Computed properties of Mg2PBr (P-6m2)

This crystal was derived from Cu2PBr (P-6m2; itself made from CuSe by substitution) by replacing Cu by Mg.

rev-vdW-DF2: plane-wave DFT (VASP), gave the structure

Computing times, on virtual CPUs of a shared server
Method | k-points | One run
rev-vdW-DF2 (VASP) | 9×9×2 | 3.4 min on 6 CPUs
One run is the wall time to compute the 12-atom cell from scratch, at fixed geometry with those k-points, plus any analysis of its bands, orbitals and charges, which differs between methods.

An atom moved by 0.9 Å as the cell relaxed, so its bonds may not be those that it was built with. A machine-learned potential finds that this structure, once disturbed, distorts and gains at least 364 meV per atom. The density of states is a broadened average over interpolated bands, and can be 20% or more from the value at the Fermi level itself. The formation energy's elemental references include the Br2 molecule and orthorhombic P.

data_Mg2PBr
_symmetry_space_group_name_H-M 'P-6m2'
_symmetry_Int_Tables_number 187
_cell_length_a 4.343
_cell_length_b 4.343
_cell_length_c 20.522
_cell_angle_alpha 90
_cell_angle_beta 90
_cell_angle_gamma 120
loop_
_atom_site_label
_atom_site_fract_x
_atom_site_fract_y
_atom_site_fract_z
P1 0.6667 0.3333 0.5
P2 0 0 0.3558
Mg1 0.6667 0.3333 0
Mg2 0.3333 0.6667 0.5
Mg3 0.6667 0.3333 0.3746
Mg4 0.3333 0.6667 0.156
Br1 0.3333 0.6667 0
Br2 0 0 0.2249

Formation energy (eV/atom): rev-vdW-DF2 gives −0.341
Volume per atom (Å³): rev-vdW-DF2 gives 27.93
Density of states within 0.4 eV of E_F (states/eV per atom): rev-vdW-DF2 gives 0.36

It has no band gap in rev-vdW-DF2.